Computed properties of BaLaAu2Zn2 (P-3m1)

The starting structure is a calculated one from the Alexandria database (agm004754154).

Our DFT code relaxed the cell in r2SCAN, with our DFT code's soft PAW datasets, plane waves to 500 eV, Gaussian smearing of 0.1 eV. That geometry also served for TM (VASP). A copy was also relaxed with PBEsol (our DFT code) and the machine-learned potential MACE-MPA-0.

Computing times, on virtual CPUs of a shared AMD EPYC server
Method | k-points | One run
r2SCAN (our DFT code) | 10×10×5 | 41 s on 1 CPU
r2SCAN (VASP) | 10×10×5 | not given
PBEsol (our DFT code) | 10×10×5 | 29 s on 1 CPU
OFR2 (VASP) | 10×10×5 | not given
LAK (VASP) | 10×10×5 | not given
TM (VASP) | 10×10×5 | not given
HSE06 (our DFT code) | 10×10×5 | 44 s on 8 CPUs
MACE-MPA-0 | n/a | under 1 s on 1 CPU
One run is the wall time to compute the 6-atom cell from scratch, at fixed geometry with those k-points, plus any analysis of its bands, orbitals and charges, which differs between methods.

TM is Tao and Mo's meta-GGA, which comes from an expansion of the density matrix. The density of states is a broadened average over interpolated bands, and can be 20% or more from the value at the Fermi level itself. The k-mesh alone can make changes of about 3% in the density of states, so its trend here is hardly resolved.

The crystal is trigonal (P-3m1). Its primitive cell in POSCAR format:
BaLaAu2Zn2
1.0
4.634 0 0
-2.317 4.0132 0
0 0 8.277
Zn Ba La Au
2 1 1 2
Direct
0.3333 0.6667 0.7205
0.6667 0.3333 0.2795
0 0 0
0 0 0.5
0.3333 0.6667 0.2842
0.6667 0.3333 0.7158

Formation energy (eV/atom): r2SCAN gives −0.660, PBEsol gives −0.583, MACE-MPA-0 gives −0.623
Bulk modulus (GPa): PBEsol gives 57, MACE-MPA-0 gives 46
Density of states within 0.4 eV of E_F (states/eV per atom): r2SCAN gives 0.71, PBEsol gives 0.71, TM gives 0.77

At 0 K, PBEsol finds no imaginary vibration at the zone centre.